Crystal record: In4PO4Cl (C2/m)

In4PO4Cl was modelled from Bi4PO4Cl (C2/m; itself made from Bi2O2Se by substitution) by replacing Bi by In.

Structure relaxed by PBE in the program Quantum ESPRESSO. Relaxed separately: the machine-learned potential SevenNet-l3i5.

Computing times, on virtual CPUs of a shared server
Method | k-points | One run
PBE (Quantum ESPRESSO) | 9×9×4 | 2.9 min on 16 CPUs
SevenNet-l3i5 | n/a | 1.1 s on 1 CPU
One run is the wall time to compute the 10-atom cell from scratch, at fixed geometry with those k-points, plus any analysis of its bands, orbitals and charges, which differs between methods.

The cell's proportions changed by 73% as it relaxed. A machine-learned potential finds that this structure, once disturbed, distorts and gains at least 8 meV per atom. The density of states is a broadened average over interpolated bands, and can be 20% or more from the value at the Fermi level itself. The formation energy's elemental references include orthorhombic P.

data_In4PO4Cl
_symmetry_space_group_name_H-M 'C2/m'
_symmetry_Int_Tables_number 12
_cell_length_a 12.763
_cell_length_b 3.645
_cell_length_c 8.388
_cell_angle_alpha 90
_cell_angle_beta 108.95
_cell_angle_gamma 90
loop_
_atom_site_label
_atom_site_fract_x
_atom_site_fract_y
_atom_site_fract_z
O1 0.2816 0 0.1364
O2 0.273 0 0.6379
P1 0 0 0.5
Cl1 0 0 0
In1 0.6826 0 0.0986
In2 0.3455 0 0.432

Property | Method and value
Formation energy (eV/atom) | PBE gives −1.024, SevenNet-l3i5 gives −1.099
Volume per atom (Å³) | PBE gives 18.45, SevenNet-l3i5 gives 18.38
Bulk modulus (GPa) | SevenNet-l3i5 gives 67
Density of states at E_F (states/eV per atom) | PBE gives 0.28

It has no band gap in PBE.

At 0 K, SevenNet-l3i5 finds it unstable, with imaginary vibration at the zone centre (down to 58i cm⁻¹).